Relaxed structures: AgGeSiP3

In AgGeSiP3, a fraction x of the Ge atoms was replaced by Sn. Every composition used one cell of 12 atoms with 2 of these sites, and the atoms and the lattice relaxed.

AgGeSiP3 (P1), relaxed in r2SCAN (our DFT code):
12
Lattice="6.3704 1.8756 -0.0077 3.9281 -1.8771 5.041 2.4434 -3.7532 -5.0486" pbc="T T T"
Ag 8.804 -1.877 -5.031
Si 5.903 -3.754 -3.337
P 3.679 -3.754 -2.908
Ge 9.304 -3.754 -1.686
Ge 2.933 -1.877 -1.678
P 7.035 -3.753 -1.461
P 7.034 0 -1.461
Ag 6.361 -1.877 0.018
P 10.31 -3.754 0.447
P 3.94 -1.877 0.454
Si 9.831 -1.878 1.703
P 7.606 -1.878 2.133

AgGeSiP3 (P1), relaxed in optPBE-vdW (VASP):
12
Lattice="6.4515 1.9029 -0.011 3.9744 -1.9005 5.1055 2.4766 -3.8063 -5.119" pbc="T T T"
Ag 8.921 -1.902 -5.117
Si 5.974 -3.806 -3.384
P 3.727 -3.806 -2.958
Ge 9.425 -3.805 -1.711
Ge 2.974 -1.903 -1.699
P 7.116 -3.803 -1.486
P 7.117 0.002 -1.485
Ag 6.444 -1.901 0
P 10.446 -3.806 0.458
P 3.995 -1.904 0.47
Si 9.949 -1.902 1.723
P 7.702 -1.901 2.149

AgGeSiP3 (P1), relaxed in HSE06 (our DFT code):
12
Lattice="6.3751 1.8743 -0.0108 3.9281 -1.8742 5.0435 2.4472 -3.749 -5.0547" pbc="T T T"
Ag 8.81 -1.874 -5.038
Si 5.909 -3.749 -3.345
P 3.688 -3.749 -2.903
Ge 9.312 -3.749 -1.694
Ge 2.937 -1.875 -1.683
P 7.045 -3.748 -1.475
P 7.045 0.001 -1.475
Ag 6.363 -1.874 0.016
P 10.307 -3.749 0.44
P 3.932 -1.875 0.451
Si 9.837 -1.875 1.699
P 7.616 -1.875 2.141

AgGeSiP3 (P1), relaxed in HISS (our DFT code):
12
Lattice="6.3489 1.8663 -0.012 3.9101 -1.8633 5.0202 2.4373 -3.7306 -5.0336" pbc="T T T"
Ag 8.773 -1.864 -5.014
Si 5.884 -3.731 -3.336
P 3.676 -3.729 -2.878
Ge 9.275 -3.728 -1.69
Ge 2.927 -1.864 -1.678
P 7.023 -3.729 -1.48
P 7.024 0.002 -1.48
Ag 6.335 -1.864 0.018
P 10.251 -3.729 0.433
P 3.903 -1.865 0.446
Si 9.795 -1.864 1.685
P 7.587 -1.863 2.143

Ag2SnGeSi2P6 (P1), relaxed in PBEsol (our DFT code):
12
Lattice="6.4243 1.9066 0.015 3.9817 -1.9161 5.066 2.4477 -3.8211 -5.0473" pbc="T T T"
Si 5.992 -3.83 -3.305
P 3.745 -3.908 -2.986
Sn 2.919 -1.913 -1.669
P 7.132 -3.831 -1.404
P 6.893 -0.012 -1.368
Ag 6.4 -5.693 0.02
Ag 6.427 -1.975 -0.007
P 10.422 -3.812 0.514
P 4.07 -1.923 0.576
Si 9.889 -1.906 1.749
P 7.664 -1.824 2.072
Ge 6.978 0.001 3.395

Ag2SnGeSi2P6 (P1), relaxed in optPBE-vdW (VASP):
12
Lattice="6.5418 1.9322 -0.0022 4.0408 -1.9421 5.1735 2.5054 -3.8692 -5.1697" pbc="T T T"
Si 6.107 -3.878 -3.391
P 3.84 -3.953 -3.042
Sn 2.976 -1.934 -1.71
P 7.277 -3.883 -1.488
P 7.029 -0.013 -1.45
Ag 6.518 -5.767 0.01
Ag 6.54 -2.006 -0.025
P 10.593 -3.859 0.506
P 4.121 -1.947 0.584
Si 10.057 -1.928 1.769
P 7.811 -1.85 2.115
Ge 7.099 0.001 3.455

Ag2SnGeSi2P6 (P1), relaxed in HSE06 (our DFT code):
12
Lattice="6.4667 1.9036 -0.0033 3.9922 -1.9089 5.1071 2.4774 -3.8117 -5.1084" pbc="T T T"
Si 6.043 -3.82 -3.354
P 3.801 -3.894 -2.985
Sn 2.934 -1.908 -1.7
P 7.212 -3.812 -1.483
P 6.962 -0.009 -1.446
Ag 6.442 -5.67 0.02
Ag 6.456 -1.967 -0.009
P 10.455 -3.803 0.479
P 4.053 -1.919 0.555
Si 9.944 -1.901 1.74
P 7.723 -1.823 2.103
Ge 7.016 0 3.403

Ag2SnGeSi2P6 (P1), relaxed in HISS (our DFT code):
12
Lattice="6.4404 1.8952 -0.0044 3.9745 -1.8986 5.0842 2.4678 -3.7935 -5.0874" pbc="T T T"
P 3.79 -3.875 -2.958
Sn 2.923 -1.898 -1.697
P 7.189 -3.79 -1.487
P 6.944 -0.009 -1.452
Ag 6.417 -5.642 0.022
Ag 6.425 -1.954 -0.003
P 10.401 -3.785 0.469
P 4.022 -1.909 0.547
Si 9.902 -1.891 1.725
Si 3.551 -0.008 1.744
P 7.694 -1.813 2.106
Ge 6.988 0.001 3.386

AgSnSiP3 (P1), relaxed in r2SCAN (our DFT code):
12
Lattice="6.547 1.9437 0.0077 4.0492 -1.9448 5.1738 2.4984 -3.8884 -5.1657" pbc="T T T"
Si 6.072 -3.888 -3.376
P 3.83 -3.888 -3.112
Sn 9.571 -3.889 -1.704
Sn 3.024 -1.944 -1.712
P 7.104 -3.89 -1.442
P 7.104 -0.001 -1.443
Ag 6.513 -1.946 -0.013
P 10.658 -3.889 0.607
P 4.111 -1.944 0.599
Si 10.121 -1.945 1.798
P 7.879 -1.945 2.061
Ag 10.562 -0.002 5.16

AgSnSiP3 (P1), relaxed in PBEsol (our DFT code):
12
Lattice="6.5041 1.9433 0.0229 4.0354 -1.9467 5.1315 2.4705 -3.8895 -5.1073" pbc="T T T"
Si 6.026 -3.89 -3.331
P 3.783 -3.889 -3.098
Sn 9.509 -3.891 -1.659
Sn 3.004 -1.944 -1.682
P 7.038 -3.893 -1.378
P 7.037 -0.004 -1.378
Ag 6.475 -1.949 -0.014
P 10.616 -3.891 0.636
P 4.111 -1.944 0.613
Si 10.06 -1.947 1.799
P 7.817 -1.946 2.033
Ag 10.51 -0.006 5.117

AgSnSiP3 (P1), relaxed in HSE06 (our DFT code):
12
Lattice="6.5507 1.9383 0.0014 4.0461 -1.938 5.1768 2.5045 -3.8766 -5.1756" pbc="T T T"
Si 6.078 -3.876 -3.386
P 3.839 -3.876 -3.105
Sn 9.576 -3.876 -1.719
Sn 3.025 -1.938 -1.72
P 7.121 -3.877 -1.464
P 7.121 0 -1.464
Ag 6.516 -1.939 -0.014
P 10.65 -3.876 0.589
P 4.099 -1.938 0.587
Si 10.124 -1.938 1.791
P 7.885 -1.938 2.072
Ag 10.562 0 5.163
